Relaxed structures: WMo2N3

Biaxial strain was applied to WMo2N3 in the (001) plane. Positive strain is tensile. Indices refer to the conventional cell of the ordered crystal (Cmc21). On the hexagonal axes of the simpler crystal in which Mo and W aren't told apart, (001) is of the type {0001}. The atoms and the rest of the lattice relaxed, so that the only stress is the imposed one.

WMo2N3 (Cmc21), unstable to distortion according to a learned potential, relaxed in r2SCAN (VASP):
{"group": "Cmc2_1", "cell": {"a": 2.844, "b": 14.814, "c": 5.72}, "sites": [["Mo", "4a", 0, 0.0005, 0.5004], ["Mo", "4a", 0, 0.3338, 0.9998], ["N", "4a", 0, 0.1117, 0.2456], ["N", "4a", 0, 0.2223, 0.7503], ["N", "4a", 0, 0.4435, 0.2543], ["W", "4a", 0, 0.3333, 0.4997]]}

WMo2N3 (Cmc21), -0.75% biaxial strain in the (001) plane, relaxed in r2SCAN (VASP):
{"group": "Cmc2_1", "cell": {"a": 2.823, "b": 14.703, "c": 5.747}, "sites": [["Mo", "4a", 0, 0.0006, 0.5004], ["Mo", "4a", 0, 0.3339, 0.9998], ["N", "4a", 0, 0.1117, 0.2459], ["N", "4a", 0, 0.2224, 0.7502], ["N", "4a", 0, 0.4435, 0.254], ["W", "4a", 0, 0.3333, 0.4997]]}

WMo2N3 (Cmc21), -0.75% biaxial strain in the (001) plane, relaxed in PBEsol (VASP):
{"group": "Cmc2_1", "cell": {"a": 2.807, "b": 14.616, "c": 5.705}, "sites": [["Mo", "4a", 0, 0.0005, 0.5003], ["Mo", "4a", 0, 0.3339, 0.9998], ["N", "4a", 0, 0.1115, 0.2476], ["N", "4a", 0, 0.2224, 0.7501], ["N", "4a", 0, 0.4438, 0.2524], ["W", "4a", 0, 0.3334, 0.4998]]}

WMo2N3 (Cmc21), +0.75% biaxial strain in the (001) plane, relaxed in r2SCAN (VASP):
{"group": "Cmc2_1", "cell": {"a": 2.865, "b": 14.925, "c": 5.695}, "sites": [["Mo", "4a", 0, 0.0005, 0.5004], ["Mo", "4a", 0, 0.3338, 0.9997], ["N", "4a", 0, 0.1118, 0.2452], ["N", "4a", 0, 0.2223, 0.7504], ["N", "4a", 0, 0.4434, 0.2546], ["W", "4a", 0, 0.3333, 0.4996]]}

WMo2N3 (Cmc21), +0.75% biaxial strain in the (001) plane, relaxed in PBEsol (VASP):
{"group": "Cmc2_1", "cell": {"a": 2.85, "b": 14.836, "c": 5.654}, "sites": [["Mo", "4a", 0, 0.0004, 0.9997], ["Mo", "4a", 0, 0.3338, 0.5002], ["N", "4a", 0, 0.1117, 0.2529], ["N", "4a", 0, 0.2223, 0.7497], ["N", "4a", 0, 0.4437, 0.2473], ["W", "4a", 0, 0.3334, 0.0003]]}

WMo2N3 (Cmc21), +1.5% biaxial strain in the (001) plane, relaxed in r2SCAN (VASP):
{"group": "Cmc2_1", "cell": {"a": 2.887, "b": 15.036, "c": 5.669}, "sites": [["Mo", "4a", 0, 0.0006, 0.5004], ["Mo", "4a", 0, 0.3338, 0.9997], ["N", "4a", 0, 0.1119, 0.2447], ["N", "4a", 0, 0.2223, 0.7506], ["N", "4a", 0, 0.4433, 0.255], ["W", "4a", 0, 0.3333, 0.4996]]}

WMo2N3 (Cmc21), +1.5% biaxial strain in the (001) plane, relaxed in PBEsol (VASP):
{"group": "Cmc2_1", "cell": {"a": 2.871, "b": 14.947, "c": 5.63}, "sites": [["Mo", "4a", 0, 0.0004, 0.5004], ["Mo", "4a", 0, 0.3338, 0.9998], ["N", "4a", 0, 0.1117, 0.2468], ["N", "4a", 0, 0.2223, 0.7505], ["N", "4a", 0, 0.4436, 0.2529], ["W", "4a", 0, 0.3334, 0.4997]]}

WMo2N3 (Cmc21), +1.5% biaxial strain in the (001) plane, other dimensions held, relaxed in r2SCAN (VASP):
{"group": "Cmc2_1", "cell": {"a": 2.887, "b": 15.036, "c": 5.72}, "sites": [["Mo", "4a", 0, 0.0006, 0.5003], ["Mo", "4a", 0, 0.3338, 0.9998], ["N", "4a", 0, 0.1119, 0.2443], ["N", "4a", 0, 0.2223, 0.7504], ["N", "4a", 0, 0.4433, 0.2553], ["W", "4a", 0, 0.3333, 0.4997]]}

WMo2N3 (Cmc21), +1.5% biaxial strain in the (001) plane, other dimensions held, relaxed in PBEsol (VASP):
{"group": "Cmc2_1", "cell": {"a": 2.871, "b": 14.947, "c": 5.679}, "sites": [["Mo", "4a", 0, 0.0003, 0.5003], ["Mo", "4a", 0, 0.3338, 0.9998], ["N", "4a", 0, 0.1117, 0.2466], ["N", "4a", 0, 0.2223, 0.7504], ["N", "4a", 0, 0.4436, 0.2532], ["W", "4a", 0, 0.3335, 0.4998]]}
